Sc3CoBC3 (Cm)

The starting structure is that of Sc3CoC4 (Immm), with 1/4 of the C replaced by B in one ordered arrangement.

VASP relaxed the cell in PBE, with PBE PAW potentials (B, C, Sc_sv, Co), a 520 eV cutoff, Gaussian smearing of 0.1 eV. A copy was also relaxed with the machine-learned potential PET-OMat-S.

Computing times, on virtual CPUs of a shared server
Method | k-points | One run
PBE (VASP) | 11×9×11 | 3.5 min on 6 CPUs
revTPSS (VASP) | 11×9×11 | 7.8 min on 16 CPUs
PET-OMat-S | n/a | under 1 s on 1 CPU
One run is the wall time to compute the 8-atom cell from scratch, at fixed geometry with those k-points, plus any analysis of its bands, orbitals and charges, which differs between methods.

The density of states is a broadened average over interpolated bands, and can be 20% or more from the value at the Fermi level itself. The properties listed below are for a state with no moment on Co. The formation energy's elemental references include diamond-cubic C.

The crystal is monoclinic (Cm). Its primitive cell in POSCAR format:
Sc3CoBC3
1.0
0 3.4029 0
1.4761 0 -4.1827
-6.4995 -1.7015 0.0004
B C Sc Co
1 3 3 1
Direct
0.3759 0.2148 0.7518
0.3783 0.5575 0.7566
0.6232 0.4567 0.2463
0.6254 0.7817 0.2509
0.0011 0.5094 0.0021
0.1859 0.1832 0.3718
0.8099 0.7907 0.6198
0.5004 0.0058 0.0008

Method | Formation energy (eV/atom) | Volume per atom (Å³) | Bulk modulus (GPa) | Density of states at E_F (states/eV per atom)
PBE | −0.478 | 11.56 | n/a | 0.46
PET-OMat-S | −0.485 | 11.55 | 164 | n/a

It has no band gap in PBE, and the states at the Fermi level are mainly Co d and Sc d.

At 0 K, PET-OMat-S finds no imaginary vibration in a supercell of 32 atoms.